Relaxed structures: CdMnTe2

In CdMnTe2, every Cd atom was replaced by Mg, Zn or Hg. Each began in the structure of CdMnTe2, and the atoms and the lattice relaxed within its symmetry.

ZnMnTe2 (R3m), spin-polarized, not the ground state, relaxed in PBE (VASP):
{"group": "R3m", "cell": {"a": 4.434, "c": 21.716}, "sites": [["Mn", "3a", 0, 0, 0.4995], ["Te", "3a", 0, 0, 0.3737], ["Te", "3a", 0, 0, 0.8767], ["Zn", "3a", 0, 0, 0.0001]]}

HgMnTe2 (R3m), spin-polarized, not the ground state, relaxed in PBE (VASP):
{"group": "R3m", "cell": {"a": 4.618, "c": 22.228}, "sites": [["Hg", "3a", 0, 0, 0.0011], ["Mn", "3a", 0, 0, 0.498], ["Te", "3a", 0, 0, 0.1304], ["Te", "3a", 0, 0, 0.6205]]}

HgMnTe2 (R3m), held on the lattice of CdMnTe2, spin-polarized, relaxed in PBE (VASP):
{"group": "R3m", "cell": {"a": 4.601, "c": 22.305}, "sites": [["Hg", "3a", 0, 0, 0.9986], ["Mn", "3a", 0, 0, 0.5018], ["Te", "3a", 0, 0, 0.3797], ["Te", "3a", 0, 0, 0.8699]]}
